Crystal record: Eu2RhSi3 (P6/mmm)

The starting structure is that of Ce2RhSi3 (P6/mmm), with Ce replaced by Eu.

Method
VASP relaxed the atoms and the lattice in PBE+U, with PBE PAW potentials (Si, Rh_pv, Eu), a 520 eV cutoff, Gaussian smearing of 0.1 eV, U = 6 eV on Eu f and 4×4×3 k-points along the computed cell's own vectors. The spins are collinear and spin–orbit coupling is left out, so no moment has an orbital part. An atom's moment is the part within a sphere round it, so the atoms' moments needn't add up to the cell's. In a test, a search of spin orders like the one below ended with antiparallel spins for three in four known antiferromagnets, and with parallel ones for seven in eight ferromagnets.

Computing times, on virtual CPUs of a shared server
Method | k-points | Work | Runs | Total CPU time
PBE+U (VASP) | 4×4×3 | 1 cell of 24 atoms, relaxed | 11 | 47 h
A total includes any relaxation, mostly from another method's geometry, and further runs for band edges, spin states, other properties or references, whose cells and meshes can differ.

The PBE+U formation energy is against the pure elements, each relaxed by the same method, and has no fitted corrections. In a test on known compounds, such values lay typically 0.05 eV per atom from measured enthalpies, and over 0.18 in one case of ten. It doesn't show whether the crystal is stable against other compounds.

Results
Net spin moment of the 24-atom cell: PBE+U gives 0.00 μB
Formation energy: PBE+U gives −0.619 eV/atom
Volume: PBE+U gives 22.05 Å³ per atom

In PBE+U the state given has antiparallel spins that cancel, and no gap or one of under 0.1 eV. Its spins started with sizes of 7 μB on Eu. The cell was doubled to hold this order. The crystal was first relaxed from a start with parallel spins, and two other patterns of signs were then tried at that geometry. The lower lay 5 meV per atom of Eu below the first state, so it was relaxed in its turn and is the one given. The first had parallel spins, with a net moment of 55.99 μB for this cell. So small a difference leaves the true order open. The relaxation kept the symmetry of the atoms and their starting spins. Any distortions of under 0.02 Å were then averaged out.

Structure
The crystal is hexagonal (P6/mmm). Its 24-atom cell in POSCAR format:
Eu2RhSi3
1.0
8.2768 0 0
-4.1384 7.168 0
0 0 8.9183
Si Rh Eu
12 4 8
Direct
0.1674 0.8326 0
0.1674 0.3347 0
0.6653 0.8326 0
0.3347 0.1674 0
0.8326 0.6653 0
0.8326 0.1674 0
0.1674 0.8326 0.5
0.1674 0.3347 0.5
0.6653 0.8326 0.5
0.3347 0.1674 0.5
0.8326 0.6653 0.5
0.8326 0.1674 0.5
0.3333 0.6667 0
0.6667 0.3333 0
0.3333 0.6667 0.5
0.6667 0.3333 0.5
0 0 0.25
0.5 0.5 0.25
0.5 0 0.25
0 0.5 0.25
0 0 0.75
0.5 0.5 0.75
0.5 0 0.75
0 0.5 0.75

Spin moments in μB, in the same order of atoms:
PBE+U: 0.00 0.00 0.00 0.00 0.00 0.00 0.00 0.00 0.00 0.00 0.00 0.00 0.00 0.00 0.00 0.00 6.69 6.70 6.70 6.70 −6.69 −6.70 −6.70 −6.70